Relaxed structures: HfPtS2Se2

Shear strain was applied to HfPtS2Se2 between [010] and [100]. The strain is the decrease of the right angle between them, in hundredths of a radian. Indices refer to the conventional cell of the ordered crystal (Pm). Only the atoms relaxed in the strained cells.

HfPtS2Se2 (Pm), relaxed in LDA (GPAW):
{"group": "Pm", "cell": {"a": 5.737, "b": 3.611, "c": 5.873, "beta": 90.57}, "sites": [["Hf", "1b", 0.9733, 0.5, 0.4605], ["Pt", "1a", 0.0021, 0, 0.0235], ["S", "1a", 0.7087, 0, 0.3345], ["S", "1b", 0.7891, 0.5, 0.8567], ["Se", "1a", 0.2469, 0, 0.6739], ["Se", "1b", 0.2798, 0.5, 0.1509]]}

HfPtS2Se2 (Pm), +1.5% shear strain between [010] and [100], relaxed in PBE+D3(BJ) (VASP):
6
Lattice="0.0435 5.7897 0.0001 3.6489 0.0273 0 -0.0006 -0.0822 -5.9455" pbc="T T T"
S 1.88 4.488 -5.084
Se 3.637 1.421 -4.01
Hf 1.865 5.612 -2.763
S 0.051 4.096 -1.984
Se 1.816 1.608 -0.902
Pt 0.002 0.006 -0.12

HfPtS2Se2 (Pm), +1.5% shear strain between [010] and [100], relaxed in LDA (GPAW):
6
Lattice="0.043 5.7367 -0.0123 3.6108 0.0271 -0.0001 -0.0006 -0.0686 -5.8746" pbc="T T T"
S 1.861 4.482 -5.043
Se 3.599 1.397 -3.962
Hf 1.845 5.566 -2.718
S 0.051 4.043 -1.974
Se 1.797 1.608 -0.889
Pt 0.002 0.01 -0.138

HfPtS2Se2 (Pm), +1.5% shear strain between [010] and [100], relaxed in r2SCAN+rVV10 (VASP):
6
Lattice="0.0436 5.9823 -0.0197 3.6577 0.0283 -0.0001 -0.0006 -0.0645 -6.0216" pbc="T T T"
S 1.884 4.69 -5.176
Se 3.646 1.43 -4.063
Hf 1.87 5.807 -2.858
S 0.052 4.339 -2.003
Se 1.82 1.574 -0.92
Pt 0.002 0.016 -0.092

HfPtS2Se2 (Pm), +3% shear strain between [010] and [100], relaxed in PBE+D3(BJ) (VASP):
6
Lattice="0.0869 5.7897 0.0001 3.6489 0.0547 0 -0.0012 -0.0822 -5.9455" pbc="T T T"
S 1.936 4.501 -5.085
Se 3.626 1.449 -4.01
Hf 1.905 5.626 -2.764
S 0.101 4.098 -1.986
Se 1.808 1.62 -0.9
Pt 0.004 0.006 -0.119

HfPtS2Se2 (Pm), +3% shear strain between [010] and [100], relaxed in LDA (GPAW):
6
Lattice="0.086 5.7367 -0.0123 3.6108 0.0542 -0.0001 -0.0012 -0.0686 -5.8746" pbc="T T T"
S 1.916 4.495 -5.043
Se 3.587 1.424 -3.962
Hf 1.886 5.58 -2.718
S 0.101 4.045 -1.975
Se 1.788 1.621 -0.888
Pt 0.004 0.01 -0.137

HfPtS2Se2 (Pm), +3% shear strain between [010] and [100], relaxed in r2SCAN+rVV10 (VASP):
6
Lattice="0.0871 5.9823 -0.0197 3.6577 0.0565 -0.0002 -0.0012 -0.0645 -6.0216" pbc="T T T"
S 1.939 4.704 -5.176
Se 3.634 1.457 -4.063
Hf 1.911 5.822 -2.859
S 0.105 4.34 -2.004
Se 1.81 1.588 -0.92
Pt 0.003 0.015 -0.092

HfPtS2Se2 (Pm), +4.5% shear strain between [010] and [100], relaxed in LDA (GPAW):
6
Lattice="0.129 5.7367 -0.0123 3.6108 0.0813 -0.0002 -0.0018 -0.0686 -5.8746" pbc="T T T"
S 1.97 4.507 -5.044
Se 3.576 1.45 -3.962
Hf 1.927 5.594 -2.719
S 0.153 4.047 -1.976
Se 1.778 1.633 -0.886
Pt 0.005 0.009 -0.137

HfPtS2Se2 (Pm), +4.5% shear strain between [010] and [100], relaxed in r2SCAN+rVV10 (VASP):
6
Lattice="0.1307 5.9823 -0.0197 3.6577 0.0848 -0.0003 -0.0019 -0.0645 -6.0216" pbc="T T T"
S 1.993 4.718 -5.176
Se 3.623 1.485 -4.064
Hf 1.953 5.837 -2.859
S 0.158 4.342 -2.005
Se 1.801 1.601 -0.919
Pt 0.004 0.015 -0.092
